Relaxed structures: RuNiCu4Al6

One point defect at a time was put into RuNiCu4Al6: Al vacancy (site 6 of 6); Ru-on-Cu antisite (site 2 of 4). The perfect cell has 48 atoms. Its lattice was held, and the atoms relaxed.

RuNiCu4Al6 (P4mm), relaxed in r2SCAN:
{"group": "P4mm", "cell": {"a": 2.999, "c": 17.089}, "sites": [["Al", "1a", 0, 0, 0.0055], ["Al", "1a", 0, 0, 0.1682], ["Al", "1a", 0, 0, 0.3284], ["Al", "1a", 0, 0, 0.4975], ["Al", "1a", 0, 0, 0.6656], ["Al", "1a", 0, 0, 0.8341], ["Cu", "1b", 0.5, 0.5, 0.4142], ["Cu", "1b", 0.5, 0.5, 0.5829], ["Cu", "1b", 0.5, 0.5, 0.7479], ["Cu", "1b", 0.5, 0.5, 0.9168], ["Ni", "1b", 0.5, 0.5, 0.2538], ["Ru", "1b", 0.5, 0.5, 0.0851]]}

RuNiCu4Al6 (P4mm), relaxed in PBEsol:
{"group": "P4mm", "cell": {"a": 3.001, "c": 17.016}, "sites": [["Al", "1b", 0.5, 0.5, 0.0053], ["Al", "1b", 0.5, 0.5, 0.1683], ["Al", "1b", 0.5, 0.5, 0.3286], ["Al", "1b", 0.5, 0.5, 0.4975], ["Al", "1b", 0.5, 0.5, 0.6657], ["Al", "1b", 0.5, 0.5, 0.8341], ["Cu", "1a", 0, 0, 0.4143], ["Cu", "1a", 0, 0, 0.5829], ["Cu", "1a", 0, 0, 0.7479], ["Cu", "1a", 0, 0, 0.9167], ["Ni", "1a", 0, 0, 0.2538], ["Ru", "1a", 0, 0, 0.085]]}

A neutral Al vacancy (site 6 of 6) in RuNiCu4Al6 (P4mm), 48-atom cell, relaxed in r2SCAN:
{"group": "I4mm", "cell": {"a": 5.998, "c": 34.179}, "sites": [["Al", "2a", 0, 0, 0.0822], ["Al", "2a", 0, 0, 0.1676], ["Al", "2a", 0, 0, 0.2513], ["Al", "2a", 0, 0, 0.3409], ["Al", "2a", 0, 0, 0.4954], ["Al", "2a", 0, 0, 0.5824], ["Al", "2a", 0, 0, 0.6667], ["Al", "2a", 0, 0, 0.7526], ["Al", "2a", 0, 0, 0.836], ["Al", "2a", 0, 0, 0.9163], ["Al", "2a", 0, 0, 0.9948], ["Al", "4b", 0, 0.5, 0.0824], ["Al", "4b", 0, 0.5, 0.1672], ["Al", "4b", 0, 0.5, 0.2519], ["Al", "4b", 0, 0.5, 0.3367], ["Al", "4b", 0, 0.5, 0.4158], ["Al", "4b", 0, 0.5, 0.4962], ["Cu", "8c", 0.2449, 0.2449, 0.294], ["Cu", "8c", 0.2475, 0.2475, 0.7088], ["Cu", "8c", 0.2486, 0.2486, 0.1258], ["Cu", "8c", 0.2491, 0.2491, 0.0406], ["Ni", "8c", 0.2462, 0.2462, 0.8737], ["Ru", "8c", 0.2474, 0.2474, 0.4566]]}

A neutral Al vacancy (site 6 of 6) in RuNiCu4Al6 (P4mm), 48-atom cell, relaxed in PBEsol:
{"group": "I4mm", "cell": {"a": 6.002, "c": 34.031}, "sites": [["Al", "2a", 0, 0, 0.0817], ["Al", "2a", 0, 0, 0.1683], ["Al", "2a", 0, 0, 0.2503], ["Al", "2a", 0, 0, 0.3429], ["Al", "2a", 0, 0, 0.4951], ["Al", "2a", 0, 0, 0.5827], ["Al", "2a", 0, 0, 0.6658], ["Al", "2a", 0, 0, 0.7534], ["Al", "2a", 0, 0, 0.8352], ["Al", "2a", 0, 0, 0.9162], ["Al", "2a", 0, 0, 0.9951], ["Al", "4b", 0, 0.5, 0.0824], ["Al", "4b", 0, 0.5, 0.1672], ["Al", "4b", 0, 0.5, 0.2519], ["Al", "4b", 0, 0.5, 0.3365], ["Al", "4b", 0, 0.5, 0.4155], ["Al", "4b", 0, 0.5, 0.4964], ["Cu", "8c", 0.2399, 0.2399, 0.2941], ["Cu", "8c", 0.2438, 0.2438, 0.7087], ["Cu", "8c", 0.2459, 0.2459, 0.1258], ["Cu", "8c", 0.2493, 0.2493, 0.5406], ["Ni", "8c", 0.2438, 0.2438, 0.8737], ["Ru", "8c", 0.2475, 0.2475, 0.4565]]}

A neutral Ru-on-Cu antisite (site 2 of 4) in RuNiCu4Al6 (P4mm), 48-atom cell, relaxed in r2SCAN:
{"group": "I4mm", "cell": {"a": 5.998, "c": 34.179}, "sites": [["Al", "8c", 0.2486, 0.2486, 0.5016], ["Al", "8c", 0.2492, 0.2492, 0.4173], ["Al", "8c", 0.2497, 0.2497, 0.6657], ["Al", "8c", 0.2497, 0.2497, 0.833], ["Al", "8c", 0.2499, 0.2499, 0.5858], ["Al", "8c", 0.25, 0.25, 0.247], ["Cu", "2a", 0, 0, 0.0427], ["Cu", "2a", 0, 0, 0.2915], ["Cu", "2a", 0, 0, 0.4595], ["Cu", "2a", 0, 0, 0.544], ["Cu", "2a", 0, 0, 0.7912], ["Cu", "2a", 0, 0, 0.8762], ["Cu", "2a", 0, 0, 0.9589], ["Cu", "4b", 0, 0.5, 0.0432], ["Cu", "4b", 0, 0.5, 0.2902], ["Cu", "4b", 0, 0.5, 0.376], ["Cu", "4b", 0, 0.5, 0.4599], ["Ni", "2a", 0, 0, 0.1231], ["Ni", "2a", 0, 0, 0.6234], ["Ni", "4b", 0, 0.5, 0.1229], ["Ru", "2a", 0, 0, 0.207], ["Ru", "2a", 0, 0, 0.376], ["Ru", "2a", 0, 0, 0.7073], ["Ru", "4b", 0, 0.5, 0.2067]]}

A neutral Ru-on-Cu antisite (site 2 of 4) in RuNiCu4Al6 (P4mm), 48-atom cell, relaxed in PBEsol:
{"group": "I4mm", "cell": {"a": 6.002, "c": 34.031}, "sites": [["Al", "8c", 0.2486, 0.2486, 0.5015], ["Al", "8c", 0.2493, 0.2493, 0.4173], ["Al", "8c", 0.2497, 0.2497, 0.833], ["Al", "8c", 0.2497, 0.2497, 0.6657], ["Al", "8c", 0.2499, 0.2499, 0.2471], ["Al", "8c", 0.2499, 0.2499, 0.5856], ["Cu", "2a", 0, 0, 0.0425], ["Cu", "2a", 0, 0, 0.2916], ["Cu", "2a", 0, 0, 0.4595], ["Cu", "2a", 0, 0, 0.5439], ["Cu", "2a", 0, 0, 0.7913], ["Cu", "2a", 0, 0, 0.8762], ["Cu", "2a", 0, 0, 0.9589], ["Cu", "4b", 0, 0.5, 0.0431], ["Cu", "4b", 0, 0.5, 0.2902], ["Cu", "4b", 0, 0.5, 0.3761], ["Cu", "4b", 0, 0.5, 0.46], ["Ni", "2a", 0, 0, 0.1231], ["Ni", "2a", 0, 0, 0.6234], ["Ni", "4b", 0, 0.5, 0.1229], ["Ru", "2a", 0, 0, 0.2071], ["Ru", "2a", 0, 0, 0.3759], ["Ru", "2a", 0, 0, 0.7074], ["Ru", "4b", 0, 0.5, 0.2068]]}
